Relaxed structures: Fe3Sn

The outermost plane of Sn on both faces of a (0001) film of Fe3Sn was replaced by Si, Ga or Ge. The film has 16 atoms in its cell. They relaxed, at the in-plane lattice that an earlier step gave it.

A (0001) film of Fe3Sn, about 8 Å thick, spin-polarized, relaxed in PBEsol:
16
Lattice="5.3511 0 0 -2.6756 4.6342 0 0 0 19.3822" pbc="T T F"
Sn 0 3.089 6.208
Fe 1.248 0.72 6.613
Fe 4.103 0.72 6.613
Fe 2.676 3.193 6.613
Fe 0 1.428 8.581
Fe -1.439 3.92 8.581
Fe 1.439 3.92 8.581
Sn 2.676 1.545 8.701
Sn 0 3.089 10.682
Fe 1.237 0.714 10.801
Fe 4.115 0.714 10.801
Fe 2.676 3.206 10.801
Fe 0 1.441 12.769
Fe -1.428 3.914 12.769
Fe 1.428 3.914 12.769
Sn 2.676 1.545 13.174

A (0001) film of Fe3Sn, about 8 Å thick, with Si for the outermost Sn, spin-polarized, relaxed in PBEsol:
16
Lattice="5.3511 0 0 -2.6756 4.6342 0 0 0 19.9659" pbc="T T F"
Fe 1.261 0.728 6.911
Fe 4.09 0.728 6.911
Si 0 3.089 6.934
Fe 2.676 3.178 6.911
Fe 0 1.446 8.846
Fe -1.423 3.911 8.846
Fe 1.423 3.911 8.846
Sn 2.676 1.545 9.025
Sn 0 3.089 10.941
Fe 1.253 0.723 11.119
Fe 4.099 0.723 11.119
Fe 2.676 3.188 11.119
Si 2.676 1.545 13.032
Fe 0 1.456 13.055
Fe -1.415 3.906 13.055
Fe 1.415 3.906 13.055

A (0001) film of Fe3Sn, about 8 Å thick, with Ga for the outermost Sn, spin-polarized, relaxed in PBEsol:
16
Lattice="5.3511 0 0 -2.6756 4.6342 0 0 0 19.9659" pbc="T T F"
Ga 0 3.089 6.769
Fe 1.266 0.731 6.918
Fe 4.085 0.731 6.918
Fe 2.676 3.173 6.918
Fe 0 1.424 8.855
Fe -1.443 3.922 8.855
Fe 1.443 3.922 8.855
Sn 2.676 1.545 9.025
Sn 0 3.089 10.941
Fe 1.233 0.712 11.111
Fe 4.118 0.712 11.111
Fe 2.676 3.211 11.111
Fe 0 1.462 13.048
Fe -1.41 3.903 13.048
Fe 1.41 3.903 13.048
Ga 2.676 1.545 13.196

A (0001) film of Fe3Sn, about 8 Å thick, with Ge for the outermost Sn, spin-polarized, relaxed in PBEsol:
16
Lattice="5.3511 0 0 -2.6756 4.6342 0 0 0 19.9659" pbc="T T F"
Ge 0 3.089 6.797
Fe 1.26 0.727 6.909
Fe 4.091 0.727 6.909
Fe 2.676 3.179 6.909
Fe 0 1.437 8.855
Fe -1.431 3.916 8.855
Fe 1.431 3.916 8.855
Sn 2.676 1.545 9.018
Sn 0 3.089 10.948
Fe 1.244 0.719 11.111
Fe 4.107 0.719 11.111
Fe 2.676 3.197 11.111
Fe 0 1.455 13.057
Fe -1.416 3.907 13.057
Fe 1.416 3.907 13.057
Ge 2.676 1.545 13.169
